Relaxed structures: Cu2HgSiTe4

In Cu2HgSiTe4, one Hg atom in 4 was replaced by Ti, Mo or Pd. All runs used one cell of 32 atoms, in which the atoms and the lattice relaxed.

Cu2HgSiTe4 (I-42m), relaxed in r2SCAN0:
{"group": "I-42m", "cell": {"a": 6.118, "c": 11.877}, "sites": [["Cu", "4d", 0, 0.5, 0.25], ["Hg", "2a", 0, 0, 0], ["Si", "2b", 0, 0, 0.5], ["Te", "8i", 0.2284, 0.2284, 0.6325]]}

Ti substituting for Hg in Cu2HgSiTe4 (I-42m), 1 in 4, spin-polarized, relaxed in r2SCAN:
{"group": "I-4m2", "cell": {"a": 8.701, "c": 23.623}, "sites": [["Cu", "16j", 0.2489, 0.2489, 0.1248], ["Hg", "2b", 0, 0, 0.5], ["Hg", "2c", 0, 0.5, 0.25], ["Hg", "2d", 0, 0.5, 0.75], ["Si", "4e", 0, 0, 0.251], ["Si", "4f", 0, 0.5, 0.5004], ["Te", "8i", 0, 0.2282, 0.8169], ["Te", "8i", 0, 0.2302, 0.3183], ["Te", "8i", 0, 0.2662, 0.0657], ["Te", "8i", 0, 0.2709, 0.568], ["Ti", "2a", 0, 0, 0]]}

Ti substituting for Hg in Cu2HgSiTe4 (I-42m), 1 in 4, spin-polarized, relaxed in PBEsol:
{"group": "I-4m2", "cell": {"a": 8.629, "c": 23.405}, "sites": [["Cu", "16j", 0.2478, 0.2479, 0.1246], ["Hg", "2b", 0, 0, 0.5], ["Hg", "2c", 0, 0.5, 0.25], ["Hg", "2d", 0, 0.5, 0.75], ["Si", "4e", 0, 0, 0.252], ["Si", "4f", 0, 0.5, 0.5015], ["Te", "8i", 0, 0.2293, 0.8171], ["Te", "8i", 0, 0.2336, 0.3197], ["Te", "8i", 0, 0.261, 0.0651], ["Te", "8i", 0, 0.269, 0.5692], ["Ti", "2a", 0, 0, 0]]}

Ti substituting for Hg in Cu2HgSiTe4 (I-42m), 1 in 4, spin-polarized, relaxed in r2SCAN0:
{"group": "I-4m2", "cell": {"a": 8.673, "c": 23.675}, "sites": [["Cu", "16j", 0.2497, 0.2499, 0.8751], ["Hg", "2b", 0, 0, 0.5], ["Hg", "2c", 0, 0.5, 0.25], ["Hg", "2d", 0, 0.5, 0.75], ["Si", "4e", 0, 0, 0.2503], ["Si", "4f", 0, 0.5, 0.0005], ["Te", "8i", 0, 0.2284, 0.8161], ["Te", "8i", 0, 0.2287, 0.3165], ["Te", "8i", 0, 0.271, 0.0658], ["Te", "8i", 0, 0.2722, 0.5662], ["Ti", "2a", 0, 0, 0]]}

Mo substituting for Hg in Cu2HgSiTe4 (I-42m), 1 in 4, spin-polarized, relaxed in r2SCAN (doubtful: the run may have ended in a false, metastable or unconverged electronic or spin state):
{"group": "I-4m2", "cell": {"a": 8.682, "c": 23.592}, "sites": [["Cu", "16j", 0.247, 0.2472, 0.8757], ["Hg", "2b", 0, 0, 0.5], ["Hg", "2c", 0, 0.5, 0.25], ["Hg", "2d", 0, 0.5, 0.75], ["Mo", "2a", 0, 0, 0], ["Si", "4e", 0, 0, 0.2528], ["Si", "4f", 0, 0.5, 0.5001], ["Te", "8i", 0, 0.2273, 0.8159], ["Te", "8i", 0, 0.2333, 0.3198], ["Te", "8i", 0, 0.253, 0.0636], ["Te", "8i", 0, 0.2713, 0.5682]]}

Mo substituting for Hg in Cu2HgSiTe4 (I-42m), 1 in 4, spin-polarized, relaxed in PBEsol:
{"group": "I-4m2", "cell": {"a": 8.606, "c": 23.419}, "sites": [["Cu", "16j", 0.2465, 0.2475, 0.8757], ["Hg", "2b", 0, 0, 0.5], ["Hg", "2c", 0, 0.5, 0.25], ["Hg", "2d", 0, 0.5, 0.75], ["Mo", "2a", 0, 0, 0], ["Si", "4e", 0, 0, 0.2532], ["Si", "4f", 0, 0.5, 0.0004], ["Te", "8i", 0, 0.2289, 0.8163], ["Te", "8i", 0, 0.2356, 0.3207], ["Te", "8i", 0, 0.2488, 0.0642], ["Te", "8i", 0, 0.2701, 0.5686]]}

Pd substituting for Hg in Cu2HgSiTe4 (I-42m), 1 in 4, relaxed in r2SCAN:
{"group": "I-4m2", "cell": {"a": 8.671, "c": 23.432}, "sites": [["Cu", "16j", 0.2427, 0.2485, 0.1226], ["Hg", "2b", 0, 0, 0.5], ["Hg", "2c", 0, 0.5, 0.25], ["Hg", "2d", 0, 0.5, 0.75], ["Pd", "2a", 0, 0, 0], ["Si", "4e", 0, 0, 0.2521], ["Si", "4f", 0, 0.5, 0.5001], ["Te", "8i", 0, 0.2275, 0.8173], ["Te", "8i", 0, 0.2331, 0.32], ["Te", "8i", 0, 0.2583, 0.0609], ["Te", "8i", 0, 0.2709, 0.5683]]}

Pd substituting for Hg in Cu2HgSiTe4 (I-42m), 1 in 4, relaxed in PBEsol:
{"group": "I-4m2", "cell": {"a": 8.562, "c": 23.412}, "sites": [["Cu", "16j", 0.244, 0.2484, 0.123], ["Hg", "2b", 0, 0, 0.5], ["Hg", "2c", 0, 0.5, 0.25], ["Hg", "2d", 0, 0.5, 0.75], ["Pd", "2a", 0, 0, 0], ["Si", "4e", 0, 0, 0.252], ["Si", "4f", 0, 0.5, 0.0009], ["Te", "8i", 0, 0.2296, 0.8179], ["Te", "8i", 0, 0.2347, 0.3204], ["Te", "8i", 0, 0.254, 0.0624], ["Te", "8i", 0, 0.2698, 0.5683]]}

Pd substituting for Hg in Cu2HgSiTe4 (I-42m), 1 in 4, relaxed in r2SCAN+D3(BJ):
{"group": "I-4m2", "cell": {"a": 8.62, "c": 23.273}, "sites": [["Cu", "16j", 0.2429, 0.2485, 0.1227], ["Hg", "2b", 0, 0, 0.5], ["Hg", "2c", 0, 0.5, 0.25], ["Hg", "2d", 0, 0.5, 0.75], ["Pd", "2a", 0, 0, 0], ["Si", "4e", 0, 0, 0.2521], ["Si", "4f", 0, 0.5, 0.5001], ["Te", "8i", 0, 0.2279, 0.8174], ["Te", "8i", 0, 0.2334, 0.3201], ["Te", "8i", 0, 0.2583, 0.0612], ["Te", "8i", 0, 0.2705, 0.5684]]}
